Relaxed structures: TiRu3O8

In TiRu3O8, every Ru atom was replaced by Zr or Ta. Each began in the structure of TiRu3O8, and the atoms and the lattice relaxed within its symmetry.

TiZr3O8 (P2/m), unstable to distortion according to a learned potential, relaxed in PBEsol:
{"group": "P2/m", "cell": {"a": 4.776, "b": 3.179, "c": 9.568, "beta": 90.39}, "sites": [["O", "2m", 0.303, 0, 0.5996], ["O", "2m", 0.3157, 0, 0.0908], ["O", "2n", 0.1923, 0.5, 0.3416], ["O", "2n", 0.209, 0.5, 0.8576], ["Ti", "1e", 0.5, 0.5, 0], ["Zr", "1h", 0.5, 0.5, 0.5], ["Zr", "2m", 0.0014, 0, 0.7592]]}

TiZr3O8 (P2/m), held on the lattice of TiRu3O8, relaxed in PBEsol:
{"group": "P2/m", "cell": {"a": 4.526, "b": 3.051, "c": 8.989, "beta": 90.01}, "sites": [["O", "2m", 0.3468, 0, 0.892], ["O", "2m", 0.3846, 0, 0.3649], ["O", "2n", 0.1213, 0.5, 0.6229], ["O", "2n", 0.1681, 0.5, 0.1229], ["Ti", "1e", 0.5, 0.5, 0], ["Zr", "1h", 0.5, 0.5, 0.5], ["Zr", "2m", 0.0004, 0, 0.7552]]}
